Relaxed structures from a DFT study of Ba on Pb's site in PbZrO3 (Pbam)

They can include metastable forms and reference structures, such as a clean host or a free molecule. Learned potentials proposed many of the starting structures, and made any amorphous part.

A periodic cell (BaO48Pb15Zr16, charge +1, net moment 1 μB), relaxed in DD-RSH-CAM:
80
Lattice="-5.9157 0 8.2202 5.9157 0 8.2202 0 11.8259 0" pbc="T T T"
O -0.148 8.961 1.807
O 0.214 2.797 1.875
Zr 1.385 4.483 2.048
Zr -1.408 7.36 2.017
O -0.022 5.912 2.201
O -0.14 11.679 2.446
Ba 1.386 1.501 4.105
O -1.449 1.81 4.105
O 1.668 4.152 4.104
Pb -1.845 4.353 4.102
Pb 1.893 7.358 4.11
O -1.601 7.956 4.105
O 1.3 10.008 4.105
Pb -0.933 10.27 4.107
O -2.951 5.965 5.77
O -0.137 11.681 5.767
O 2.955 5.916 5.854
O 2.865 0.059 6.015
O -0.017 5.915 6.007
O -3.025 0.054 6.057
Zr -1.575 1.455 6.117
Zr 4.376 1.425 6.177
Zr 1.388 4.482 6.16
Zr -1.407 7.358 6.192
Zr 1.573 10.341 6.194
Zr -4.367 10.399 6.16
O 0.211 2.801 6.331
O 3.131 3.07 6.332
O -2.754 3.115 6.363
O -3.145 8.768 6.386
O 2.789 8.753 6.372
O -0.151 8.964 6.402
O -1.194 1.293 8.205
O 4.722 1.285 8.227
Pb -4.776 1.662 8.193
Pb 1.141 1.664 8.232
Pb -1.829 4.255 8.247
Pb 4.088 4.258 8.18
O -4.157 4.628 8.208
O 1.757 4.626 8.222
O -1.746 7.177 8.208
O 4.17 7.181 8.221
Pb -4.089 7.528 8.202
Pb 1.826 7.53 8.228
Pb -1.122 10.204 8.199
Pb 4.793 10.203 8.227
O -4.729 10.591 8.222
O 1.188 10.593 8.206
O 2.775 8.773 10.04
O 0.198 2.829 10.123
O -2.779 3.075 10.106
O 3.165 3.117 10.067
O -3.123 8.755 10.055
O -0.181 8.985 10.064
Zr -4.343 10.338 10.235
Zr -1.543 1.421 10.251
Zr 4.34 1.455 10.311
Zr 1.42 4.483 10.288
Zr -1.39 7.352 10.275
Zr 1.548 10.396 10.269
O -3.055 0.06 10.413
O 2.883 0.061 10.376
O 0.022 5.923 10.397
O -2.963 5.917 10.577
O -0.049 11.808 10.592
O 2.961 5.968 10.659
Pb 1.094 1.539 12.311
O -1.427 1.763 12.325
O 1.672 4.106 12.325
Pb -1.867 4.382 12.313
Pb 1.845 7.459 12.33
O -1.638 7.686 12.325
O 1.304 10.056 12.325
Pb -1.068 10.312 12.331
O -0.048 11.806 14.06
O 0.03 5.929 14.254
Zr 1.418 4.48 14.361
Zr -1.39 7.348 14.374
O 0.19 2.835 14.539
O -0.185 8.988 14.578
